Relaxed structures: O3I

In a sheet of O3I, every I atom was replaced by Cl or Br. Each began in the structure of O3I, and the atoms and the in-plane lattice relaxed within its symmetry.

A sheet of O3I, relaxed in PBE (VASP):
16
Lattice="6.8818 -0.0301 0 -1.0265 6.8049 0 0 0 15.5551" pbc="T T F"
O 4.687 2.483 6.521
O 0.123 5.196 6.521
O 2.965 0.396 6.682
O 2.747 4.603 6.76
O 4.626 6.777 6.76
I 4.754 4.768 6.872
O 0.841 2.232 6.959
I 4.449 1.152 7.778
I 1.406 5.623 7.778
O 5.014 4.543 8.596
I 1.102 2.007 8.683
O 1.229 -0.003 8.796
O 3.108 2.172 8.796
O 2.89 6.379 8.873
O 5.732 1.579 9.034
O 1.169 4.292 9.034

A sheet of O3Br, unstable to distortion according to a learned potential, relaxed in PBE (VASP) (doubtful):
16
Lattice="7.2614 -0.0192 0 -1.0707 7.182 0 0 0 15.2907" pbc="T T F"
O 4.867 2.23 6.436
O 0.523 5.625 6.436
O 3.208 0.355 6.572
O 3.098 4.895 6.654
O 4.891 6.97 6.654
O 0.954 2.303 6.868
Br 4.815 5.223 6.896
Br 4.62 1.135 7.645
Br 1.57 6.027 7.645
Br 1.375 1.94 8.395
O 5.236 4.859 8.423
O 1.299 0.193 8.636
O 3.092 2.268 8.636
O 2.982 6.807 8.719
O 5.667 1.538 8.854
O 1.324 4.933 8.854
